Relaxed structures: Ti2Mo2CN3

Superlattices of Ti2Mo2CN3 and Hf2Mo2CN3 were built with (0001) interfaces. Each has n planes of Ti and then n of Hf, and n was varied. Each stands free: its atoms and lattice relaxed, so the two kinds of layer share one in-plane lattice. The two pure crystals are given unstrained, in the same structure.

Ti2Mo2CN3 (P3m1), spin-polarized, relaxed in PBEsol (VASP):
{"group": "P3m1", "cell": {"a": 2.859, "c": 11.098}, "sites": [["C", "1b", "1/3", "2/3", 0.1237], ["Mo", "1a", 0, 0, 0.0002], ["Mo", "1a", 0, 0, 0.5012], ["N", "1b", "1/3", "2/3", 0.3758], ["N", "1c", "2/3", "1/3", 0.6276], ["N", "1c", "2/3", "1/3", 0.8703], ["Ti", "1a", 0, 0, 0.2515], ["Ti", "1a", 0, 0, 0.7497]]}

HfTiMo2CN3 (P3m1), 1 + 1 superlattice, unstable to distortion according to a learned potential, relaxed in PBEsol (VASP):
{"group": "P3m1", "cell": {"a": 2.914, "c": 11.257}, "sites": [["C", "1b", "1/3", "2/3", 0.1138], ["Hf", "1a", 0, 0, 0.2511], ["Mo", "1a", 0, 0, 0.5071], ["Mo", "1a", 0, 0, 0.9949], ["N", "1b", "1/3", "2/3", 0.3849], ["N", "1c", "2/3", "1/3", 0.6303], ["N", "1c", "2/3", "1/3", 0.868], ["Ti", "1a", 0, 0, 0.7499]]}

HfTiMo2CN3 (P3m1), 2 + 2 superlattice, unstable to distortion according to a learned potential, relaxed in PBE (Quantum ESPRESSO):
{"group": "P3m1", "cell": {"a": 2.946, "c": 22.697}, "sites": [["C", "1b", "1/3", "2/3", 0.0534], ["C", "1b", "1/3", "2/3", 0.5667], ["Hf", "1a", 0, 0, 0.1222], ["Hf", "1a", 0, 0, 0.3782], ["Mo", "1a", 0, 0, 0.2504], ["Mo", "1a", 0, 0, 0.5069], ["Mo", "1a", 0, 0, 0.7504], ["Mo", "1a", 0, 0, 0.9943], ["N", "1b", "1/3", "2/3", 0.1893], ["N", "1b", "1/3", "2/3", 0.6895], ["N", "1c", "2/3", "1/3", 0.312], ["N", "1c", "2/3", "1/3", 0.4438], ["N", "1c", "2/3", "1/3", 0.812], ["N", "1c", "2/3", "1/3", 0.9304], ["Ti", "1a", 0, 0, 0.6285], ["Ti", "1a", 0, 0, 0.8719]]}

HfTiMo2CN3 (P3m1), 2 + 2 superlattice, unstable to distortion according to a learned potential, relaxed in PBEsol (VASP):
{"group": "P3m1", "cell": {"a": 2.914, "c": 22.521}, "sites": [["C", "1b", "1/3", "2/3", 0.0538], ["C", "1b", "1/3", "2/3", 0.5665], ["Hf", "1a", 0, 0, 0.1225], ["Hf", "1a", 0, 0, 0.378], ["Mo", "1a", 0, 0, 0.2504], ["Mo", "1a", 0, 0, 0.5064], ["Mo", "1a", 0, 0, 0.7505], ["Mo", "1a", 0, 0, 0.9944], ["N", "1b", "1/3", "2/3", 0.1893], ["N", "1b", "1/3", "2/3", 0.6895], ["N", "1c", "2/3", "1/3", 0.3119], ["N", "1c", "2/3", "1/3", 0.4434], ["N", "1c", "2/3", "1/3", 0.812], ["N", "1c", "2/3", "1/3", 0.9308], ["Ti", "1a", 0, 0, 0.6285], ["Ti", "1a", 0, 0, 0.872]]}

Hf2Mo2CN3 (P3m1), unstable to distortion according to a learned potential, relaxed in PBEsol (VASP):
{"group": "P3m1", "cell": {"a": 2.967, "c": 11.414}, "sites": [["C", "1b", "1/3", "2/3", 0.1167], ["Hf", "1a", 0, 0, 0.2507], ["Hf", "1a", 0, 0, 0.7502], ["Mo", "1a", 0, 0, 0.0011], ["Mo", "1a", 0, 0, 0.5009], ["N", "1b", "1/3", "2/3", 0.3816], ["N", "1c", "2/3", "1/3", 0.6214], ["N", "1c", "2/3", "1/3", 0.8775]]}
